Relaxed structures: PtAgO2

In PtAgO2, every Ag atom was replaced by Cu or Au. Each began in the structure of PtAgO2, and the atoms and the lattice relaxed within its symmetry.

PtAgO2 (P2/m), relaxed in r2SCAN (VASP):
{"group": "P2/m", "cell": {"a": 6.243, "b": 3.099, "c": 6.371, "beta": 117.77}, "sites": [["Ag", "1a", 0, 0, 0], ["Ag", "1c", 0, 0, 0.5], ["O", "2m", 0.2653, 0, 0.3661], ["O", "2n", 0.4105, 0.5, 0.7687], ["Pt", "1d", 0.5, 0, 0], ["Pt", "1h", 0.5, 0.5, 0.5]]}

PtCuO2 (P2/m), relaxed in r2SCAN (VASP):
{"group": "P2/m", "cell": {"a": 5.677, "b": 3.136, "c": 5.922, "beta": 114.66}, "sites": [["Cu", "1a", 0, 0, 0], ["Cu", "1g", 0.5, 0, 0.5], ["O", "2m", 0.1252, 0, 0.35], ["O", "2n", 0.3734, 0.5, 0.7594], ["Pt", "1d", 0.5, 0, 0], ["Pt", "1f", 0, 0.5, 0.5]]}

PtAuO2 (P2/m), relaxed in r2SCAN (VASP):
{"group": "P2/m", "cell": {"a": 6.014, "b": 3.102, "c": 6.235, "beta": 103.57}, "sites": [["Au", "1a", 0, 0, 0], ["Au", "1c", 0, 0, 0.5], ["O", "2m", 0.2888, 0, 0.3937], ["O", "2n", 0.4137, 0.5, 0.7921], ["Pt", "1d", 0.5, 0, 0], ["Pt", "1h", 0.5, 0.5, 0.5]]}

PtCuO2 (P2/m), held on the lattice of PtAgO2, relaxed in r2SCAN (VASP):
{"group": "P2/m", "cell": {"a": 6.244, "b": 3.099, "c": 6.371, "beta": 117.78}, "sites": [["Cu", "1a", 0, 0, 0], ["Cu", "1c", 0, 0, 0.5], ["O", "2m", 0.2345, 0, 0.3553], ["O", "2n", 0.4028, 0.5, 0.7662], ["Pt", "1d", 0.5, 0, 0], ["Pt", "1h", 0.5, 0.5, 0.5]]}
